Relaxed structures: Fe2Co5Ni

In Fe2Co5Ni, every Fe atom was replaced by Al or Ru. Each began in the structure of Fe2Co5Ni, and the atoms and the lattice relaxed within its symmetry.

Fe2Co5Ni (I4/mmm), spin-polarized, relaxed in HSE06 (our DFT code):
{"group": "I4/mmm", "cell": {"a": 5.14, "c": 7.108}, "sites": [["Co", "2a", 0, 0, 0], ["Co", "8f", 0.25, 0.25, 0.25], ["Fe", "4c", 0, 0.5, 0], ["Ni", "2b", 0, 0, 0.5]]}

Al2Co5Ni (I4/mmm), spin-polarized, relaxed in BEEF-vdW (VASP):
{"group": "I4/mmm", "cell": {"a": 5.002, "c": 7.371}, "sites": [["Al", "4c", 0, 0.5, 0], ["Co", "2a", 0, 0, 0], ["Co", "8f", 0.25, 0.25, 0.25], ["Ni", "2b", 0, 0, 0.5]]}

Al2Co5Ni (I4/mmm), spin-polarized, relaxed in LDA (our DFT code):
{"group": "I4/mmm", "cell": {"a": 4.874, "c": 7.12}, "sites": [["Al", "4c", 0, 0.5, 0], ["Co", "2a", 0, 0, 0], ["Co", "8f", 0.25, 0.25, 0.25], ["Ni", "2b", 0, 0, 0.5]]}

Ru2Co5Ni (I4/mmm), spin-polarized, relaxed in BEEF-vdW (VASP) (doubtful):
{"group": "I4/mmm", "cell": {"a": 5.132, "c": 7.254}, "sites": [["Co", "2a", 0, 0, 0], ["Co", "8f", 0.25, 0.25, 0.25], ["Ni", "2b", 0, 0, 0.5], ["Ru", "4c", 0, 0.5, 0]]}

Ru2Co5Ni (I4/mmm), spin-polarized, relaxed in LDA (our DFT code):
{"group": "I4/mmm", "cell": {"a": 4.95, "c": 6.963}, "sites": [["Co", "2a", 0, 0, 0], ["Co", "8f", 0.25, 0.25, 0.25], ["Ni", "2b", 0, 0, 0.5], ["Ru", "4c", 0, 0.5, 0]]}

Al2Co5Ni (I4/mmm), held on the lattice of Fe2Co5Ni, spin-polarized, relaxed in PBEsol (VASP):
{"group": "I4/mmm", "cell": {"a": 4.928, "c": 6.961}, "sites": [["Al", "4c", 0, 0.5, 0], ["Co", "2a", 0, 0, 0], ["Co", "8f", 0.25, 0.25, 0.25], ["Ni", "2b", 0, 0, 0.5]]}

Al2Co5Ni (I4/mmm), held on the lattice of Fe2Co5Ni, spin-polarized, relaxed in BEEF-vdW (VASP):
{"group": "I4/mmm", "cell": {"a": 5.029, "c": 7.109}, "sites": [["Al", "4c", 0, 0.5, 0], ["Co", "2a", 0, 0, 0], ["Co", "8f", 0.25, 0.25, 0.25], ["Ni", "2b", 0, 0, 0.5]]}

Al2Co5Ni (I4/mmm), held on the lattice of Fe2Co5Ni, spin-polarized, relaxed in LDA (our DFT code) (doubtful):
{"group": "I4/mmm", "cell": {"a": 4.871, "c": 6.848}, "sites": [["Al", "4c", 0, 0.5, 0], ["Co", "2a", 0, 0, 0], ["Co", "8f", 0.25, 0.25, 0.25], ["Ni", "2b", 0, 0, 0.5]]}

Al2Co5Ni (I4/mmm), held on the lattice of Fe2Co5Ni, spin-polarized, relaxed in HSE06 (our DFT code) (doubtful):
{"group": "I4/mmm", "cell": {"a": 5.149, "c": 7.218}, "sites": [["Al", "4c", 0, 0.5, 0], ["Co", "2a", 0, 0, 0], ["Co", "8f", 0.25, 0.25, 0.25], ["Ni", "2b", 0, 0, 0.5]]}
